Relaxed structures: TaW3Se6Te2

In TaW3Se6Te2, one W atom in 6 (site 2 of 3) was replaced by Fe, Ga or Bi. All runs used one cell of 24 atoms, in which the atoms and the lattice relaxed.

TaW3Se6Te2 (Pmm2), relaxed in rVV10:
{"group": "Pmm2", "cell": {"a": 3.451, "b": 13.433, "c": 5.981}, "sites": [["Se", "2g", 0, 0.3761, 0.1667], ["Se", "2h", 0.5, 0.1304, 0.3336], ["Se", "2h", 0.5, 0.3765, 0.6655], ["Ta", "1a", 0, 0, 0.1895], ["Te", "2g", 0, 0.1371, 0.833], ["W", "1b", 0, 0.5, 0.8331], ["W", "1c", 0.5, 0, 0.6474], ["W", "1d", 0.5, 0.5, 0.3324]]}

Fe substituting for W (site 2 of 3) in TaW3Se6Te2 (Pmm2), 1 in 6, spin-polarized, relaxed in rVV10:
{"group": "Amm2", "cell": {"a": 13.306, "b": 6.926, "c": 12.011}, "sites": [["Fe", "2b", 0.5, 0, 0.3321], ["Se", "4c", 0.3749, 0, 0.6651], ["Se", "4c", 0.379, 0, 0.168], ["Se", "8f", 0.1315, 0.2499, 0.5846], ["Se", "8f", 0.3796, 0.2459, 0.4143], ["Ta", "2a", 0, 0, 0.1563], ["Ta", "2a", 0, 0, 0.6567], ["Te", "4c", 0.1374, 0, 0.3349], ["Te", "4c", 0.1383, 0, 0.8351], ["W", "2b", 0.5, 0, 0.831], ["W", "4d", 0, 0.2491, 0.9281], ["W", "4e", 0.5, 0.2491, 0.5828]]}

Ga substituting for W (site 2 of 3) in TaW3Se6Te2 (Pmm2), 1 in 6, relaxed in rVV10:
{"group": "Amm2", "cell": {"a": 13.201, "b": 7.042, "c": 12.225}, "sites": [["Ga", "2b", 0.5, 0, 0.3328], ["Se", "4c", 0.374, 0, 0.1614], ["Se", "4c", 0.379, 0, 0.6671], ["Se", "8f", 0.1314, 0.2498, 0.5829], ["Se", "8f", 0.3745, 0.2416, 0.9205], ["Ta", "2a", 0, 0, 0.1536], ["Ta", "2a", 0, 0, 0.6533], ["Te", "4c", 0.1367, 0, 0.3331], ["Te", "4c", 0.1367, 0, 0.8331], ["W", "2b", 0.5, 0, 0.8391], ["W", "4d", 0, 0.2497, 0.9276], ["W", "4e", 0.5, 0.2417, 0.0815]]}

Bi substituting for W (site 2 of 3) in TaW3Se6Te2 (Pmm2), 1 in 6, relaxed in rVV10:
{"group": "Amm2", "cell": {"a": 13.172, "b": 7.135, "c": 12.387}, "sites": [["Bi", "2b", 0.5, 0, 0.3344], ["Se", "4c", 0.3697, 0, 0.1522], ["Se", "4c", 0.3799, 0, 0.6685], ["Se", "8f", 0.1304, 0.2499, 0.5818], ["Se", "8f", 0.3696, 0.2267, 0.9264], ["Ta", "2a", 0, 0, 0.1529], ["Ta", "2a", 0, 0, 0.6516], ["Te", "4c", 0.1347, 0, 0.8319], ["Te", "4c", 0.1361, 0, 0.332], ["W", "2b", 0.5, 0, 0.8414], ["W", "4d", 0, 0.2488, 0.4267], ["W", "4e", 0.5, 0.242, 0.0819]]}
